Relaxed structures: Sn8S4SeTe3

A uniaxial stress strained Sn8S4SeTe3 along [001]. Positive strain is tensile. Indices refer to the conventional cell of the ordered crystal (C2/m). On the hexagonal axes of the simpler crystal in which Se and Te aren't told apart, [001] is of the type <10-10>. The atoms and the rest of the lattice relaxed, so that the only stress is the imposed one.

Sn8S4SeTe3 (C2/m), relaxed in r2SCAN (VASP):
{"group": "C2/m", "cell": {"a": 14.098, "b": 4.28, "c": 14.863, "beta": 100.01}, "sites": [["S", "4i", 0.2434, 0.5, 0.8797], ["S", "4i", 0.2467, 0.5, 0.3632], ["Se", "2b", 0, 0.5, 0], ["Sn", "4i", 0.1306, 0, 0.9459], ["Sn", "4i", 0.1371, 0.5, 0.1824], ["Sn", "4i", 0.1375, 0, 0.4344], ["Sn", "4i", 0.1396, 0.5, 0.6925], ["Te", "2d", 0, 0.5, 0.5], ["Te", "4i", 0.0039, 0, 0.2494]]}

Sn8S4SeTe3 (C2/m), relaxed in PBEsol (VASP):
{"group": "C2/m", "cell": {"a": 13.909, "b": 4.231, "c": 14.662, "beta": 100.07}, "sites": [["S", "4i", 0.2435, 0.5, 0.8791], ["S", "4i", 0.2483, 0.5, 0.3676], ["Se", "2b", 0, 0.5, 0], ["Sn", "4i", 0.1305, 0, 0.9443], ["Sn", "4i", 0.1381, 0.5, 0.182], ["Sn", "4i", 0.1389, 0.5, 0.6923], ["Sn", "4i", 0.1402, 0, 0.4384], ["Te", "2d", 0, 0.5, 0.5], ["Te", "4i", 0.004, 0, 0.2497]]}

Sn8S4SeTe3 (C2/m), relaxed in GAM (VASP):
{"group": "C2/m", "cell": {"a": 14.794, "b": 4.426, "c": 15.621, "beta": 99.91}, "sites": [["S", "4i", 0.2471, 0.5, 0.3527], ["S", "4i", 0.2496, 0, 0.1113], ["Se", "2b", 0, 0.5, 0], ["Sn", "4i", 0.1276, 0, 0.4252], ["Sn", "4i", 0.128, 0.5, 0.1819], ["Sn", "4i", 0.1364, 0, 0.9553], ["Sn", "4i", 0.1488, 0.5, 0.6911], ["Te", "2d", 0, 0.5, 0.5], ["Te", "4i", 0.0062, 0, 0.2526]]}

Sn8S4SeTe3 (C2/m), -2% uniaxial strain along [001], relaxed in r2SCAN (VASP):
{"group": "C2/m", "cell": {"a": 14.194, "b": 4.3, "c": 14.565, "beta": 99.16}, "sites": [["S", "4i", 0.2422, 0.5, 0.8789], ["S", "4i", 0.2466, 0.5, 0.3645], ["Se", "2b", 0, 0.5, 0], ["Sn", "4i", 0.1301, 0, 0.9457], ["Sn", "4i", 0.1368, 0.5, 0.1826], ["Sn", "4i", 0.1372, 0, 0.4361], ["Sn", "4i", 0.1399, 0.5, 0.6932], ["Te", "2d", 0, 0.5, 0.5], ["Te", "4i", 0.0039, 0, 0.2492]]}

Sn8S4SeTe3 (C2/m), -2% uniaxial strain along [001], relaxed in PBEsol (VASP):
{"group": "C2/m", "cell": {"a": 13.988, "b": 4.253, "c": 14.369, "beta": 99.14}, "sites": [["S", "4i", 0.2425, 0.5, 0.8787], ["S", "4i", 0.2481, 0.5, 0.3677], ["Se", "2b", 0, 0.5, 0], ["Sn", "4i", 0.1301, 0, 0.9445], ["Sn", "4i", 0.1382, 0.5, 0.1819], ["Sn", "4i", 0.1388, 0.5, 0.6927], ["Sn", "4i", 0.1398, 0, 0.4391], ["Te", "2d", 0, 0.5, 0.5], ["Te", "4i", 0.0041, 0, 0.2494]]}

Sn8S4SeTe3 (C2/m), -2% uniaxial strain along [001], relaxed in GAM (VASP):
{"group": "C2/m", "cell": {"a": 14.978, "b": 4.434, "c": 15.293, "beta": 99.63}, "sites": [["S", "4i", 0.2442, 0.5, 0.8862], ["S", "4i", 0.2462, 0.5, 0.3548], ["Se", "2b", 0, 0.5, 0], ["Sn", "4i", 0.1217, 0.5, 0.1817], ["Sn", "4i", 0.1254, 0, 0.4299], ["Sn", "4i", 0.1377, 0, 0.9527], ["Sn", "4i", 0.1572, 0.5, 0.6966], ["Te", "2d", 0, 0.5, 0.5], ["Te", "4i", 0.0062, 0, 0.2519]]}

Sn8S4SeTe3 (C2/m), -1% uniaxial strain along [001], relaxed in r2SCAN (VASP):
{"group": "C2/m", "cell": {"a": 14.138, "b": 4.292, "c": 14.713, "beta": 99.6}, "sites": [["S", "4i", 0.2428, 0.5, 0.8792], ["S", "4i", 0.2467, 0.5, 0.364], ["Se", "2b", 0, 0.5, 0], ["Sn", "4i", 0.1305, 0, 0.9458], ["Sn", "4i", 0.137, 0.5, 0.1826], ["Sn", "4i", 0.1374, 0, 0.4353], ["Sn", "4i", 0.1397, 0.5, 0.6929], ["Te", "2d", 0, 0.5, 0.5], ["Te", "4i", 0.0039, 0, 0.2492]]}

Sn8S4SeTe3 (C2/m), -1% uniaxial strain along [001], relaxed in PBEsol (VASP):
{"group": "C2/m", "cell": {"a": 13.943, "b": 4.243, "c": 14.516, "beta": 99.6}, "sites": [["S", "4i", 0.243, 0.5, 0.8789], ["S", "4i", 0.2482, 0.5, 0.3677], ["Se", "2b", 0, 0.5, 0], ["Sn", "4i", 0.1303, 0, 0.9444], ["Sn", "4i", 0.1381, 0.5, 0.182], ["Sn", "4i", 0.1389, 0.5, 0.6925], ["Sn", "4i", 0.14, 0, 0.4388], ["Te", "2d", 0, 0.5, 0.5], ["Te", "4i", 0.004, 0, 0.2496]]}

Sn8S4SeTe3 (C2/m), -1% uniaxial strain along [001], relaxed in GAM (VASP):
{"group": "C2/m", "cell": {"a": 14.857, "b": 4.431, "c": 15.45, "beta": 99.81}, "sites": [["S", "4i", 0.2474, 0.5, 0.3541], ["S", "4i", 0.2481, 0.5, 0.8878], ["Se", "2b", 0, 0.5, 0], ["Sn", "4i", 0.1257, 0.5, 0.1818], ["Sn", "4i", 0.1271, 0, 0.4274], ["Sn", "4i", 0.1371, 0, 0.9542], ["Sn", "4i", 0.1517, 0.5, 0.693], ["Te", "2d", 0, 0.5, 0.5], ["Te", "4i", 0.0067, 0, 0.2524]]}

Sn8S4SeTe3 (C2/m), +1% uniaxial strain along [001], relaxed in r2SCAN (VASP):
{"group": "C2/m", "cell": {"a": 14.058, "b": 4.273, "c": 15.01, "beta": 100.36}, "sites": [["S", "4i", 0.2441, 0.5, 0.8804], ["S", "4i", 0.2465, 0.5, 0.3621], ["Se", "2b", 0, 0.5, 0], ["Sn", "4i", 0.1309, 0, 0.9464], ["Sn", "4i", 0.1372, 0.5, 0.1823], ["Sn", "4i", 0.1376, 0, 0.4331], ["Sn", "4i", 0.1393, 0.5, 0.692], ["Te", "2d", 0, 0.5, 0.5], ["Te", "4i", 0.0039, 0, 0.2495]]}

Sn8S4SeTe3 (C2/m), +1% uniaxial strain along [001], relaxed in PBEsol (VASP):
{"group": "C2/m", "cell": {"a": 13.865, "b": 4.221, "c": 14.809, "beta": 100.52}, "sites": [["S", "4i", 0.244, 0.5, 0.8794], ["S", "4i", 0.2484, 0.5, 0.3674], ["Se", "2b", 0, 0.5, 0], ["Sn", "4i", 0.1307, 0, 0.9443], ["Sn", "4i", 0.1381, 0.5, 0.182], ["Sn", "4i", 0.139, 0.5, 0.692], ["Sn", "4i", 0.1404, 0, 0.4381], ["Te", "2d", 0, 0.5, 0.5], ["Te", "4i", 0.0039, 0, 0.2499]]}

Sn8S4SeTe3 (C2/m), +2% uniaxial strain along [001], relaxed in r2SCAN (VASP):
{"group": "C2/m", "cell": {"a": 14.036, "b": 4.26, "c": 15.159, "beta": 100.73}, "sites": [["S", "4i", 0.2446, 0.5, 0.881], ["S", "4i", 0.2462, 0.5, 0.3609], ["Se", "2b", 0, 0.5, 0], ["Sn", "4i", 0.131, 0, 0.9469], ["Sn", "4i", 0.1374, 0.5, 0.1822], ["Sn", "4i", 0.1376, 0, 0.4318], ["Sn", "4i", 0.139, 0.5, 0.6915], ["Te", "2d", 0, 0.5, 0.5], ["Te", "4i", 0.0039, 0, 0.2497]]}

Sn8S4SeTe3 (C2/m), +2% uniaxial strain along [001], relaxed in PBEsol (VASP):
{"group": "C2/m", "cell": {"a": 13.824, "b": 4.211, "c": 14.956, "beta": 100.94}, "sites": [["S", "4i", 0.2444, 0.5, 0.8798], ["S", "4i", 0.2485, 0.5, 0.3672], ["Se", "2b", 0, 0.5, 0], ["Sn", "4i", 0.1309, 0, 0.9443], ["Sn", "4i", 0.1382, 0.5, 0.182], ["Sn", "4i", 0.139, 0.5, 0.6917], ["Sn", "4i", 0.1405, 0, 0.4375], ["Te", "2d", 0, 0.5, 0.5], ["Te", "4i", 0.0039, 0, 0.25]]}

Sn8S4SeTe3 (C2/m), +2% uniaxial strain along [001], other dimensions held, relaxed in r2SCAN (VASP):
{"group": "C2/m", "cell": {"a": 14.105, "b": 4.28, "c": 15.159, "beta": 100.21}, "sites": [["S", "4i", 0.2446, 0.5, 0.8811], ["S", "4i", 0.2449, 0.5, 0.3588], ["Se", "2b", 0, 0.5, 0], ["Sn", "4i", 0.1309, 0, 0.9477], ["Sn", "4i", 0.1363, 0, 0.4299], ["Sn", "4i", 0.1377, 0.5, 0.1823], ["Sn", "4i", 0.1392, 0.5, 0.6916], ["Te", "2d", 0, 0.5, 0.5], ["Te", "4i", 0.0036, 0, 0.2494]]}

Sn8S4SeTe3 (C2/m), +2% uniaxial strain along [001], other dimensions held, relaxed in PBEsol (VASP):
{"group": "C2/m", "cell": {"a": 13.916, "b": 4.231, "c": 14.956, "beta": 100.27}, "sites": [["S", "4i", 0.2444, 0.5, 0.8795], ["S", "4i", 0.2479, 0.5, 0.3666], ["Se", "2b", 0, 0.5, 0], ["Sn", "4i", 0.1308, 0, 0.9445], ["Sn", "4i", 0.1382, 0.5, 0.182], ["Sn", "4i", 0.1391, 0.5, 0.6916], ["Sn", "4i", 0.1398, 0, 0.4366], ["Te", "2d", 0, 0.5, 0.5], ["Te", "4i", 0.0037, 0, 0.2498]]}
